Orthorhombic Ba2LaCo3O7 from first principles

This crystal was built from Ba2LaCu3O7 (Pmmm) by replacing Cu by Co.

We optimised the atoms and lattice with plane-wave PBEsol in VASP, keeping the symmetry. For comparison we relaxed it with the machine-learned potential PET-OMat-S.

Computing times, on virtual CPUs of a shared server
Method | k-points | One run
PBEsol (VASP) | 8×8×3 | 3.6 min on 16 CPUs
PET-OMat-S | n/a | under 1 s on 1 CPU
One run is the wall time to compute the 13-atom cell from scratch, at fixed geometry with those k-points, plus any analysis of its bands, orbitals and charges, which differs between methods.

The density of states is a broadened average over interpolated bands, and can be 20% or more from the value at the Fermi level itself. PBEsol often misses the gap of magnetic compounds like this one. The spins were started parallel, and another order may lie lower.

Property | PBEsol | PET-OMat-S
Formation energy (eV/atom) | −2.012 | n/a
Spin moment per atom (μB) | 0.51 | n/a
Volume per atom (Å³) | 13.19 | 14.40
Bulk modulus (GPa) | n/a | 106
Density of states within 0.4 eV of E_F (states/eV per atom) | 0.64 | n/a

It has no band gap in PBEsol, and the states at the Fermi level are mainly Co d.

At 0 K, PET-OMat-S finds it unstable, with imaginary vibration in a supercell of 52 atoms (down to 122i cm⁻¹).

The crystal is orthorhombic (Pmmm). Its primitive cell in fractional coordinates:
a, b, c = 3.944, 3.844, 11.309 Å; α, β, γ = 90°, 90°, 90°
O 0.5 0.5 0.8394
O 0.5 0 0
O 0.5 0 0.3622
O 0 0.5 0.6385
O 0.5 0.5 0.1606
O 0.5 0 0.6378
O 0 0.5 0.3615
Co 0.5 0.5 0.3371
Co 0.5 0.5 0.6629
Co 0.5 0.5 0
Ba 0 0 0.1754
Ba 0 0 0.8246
La 0 0 0.5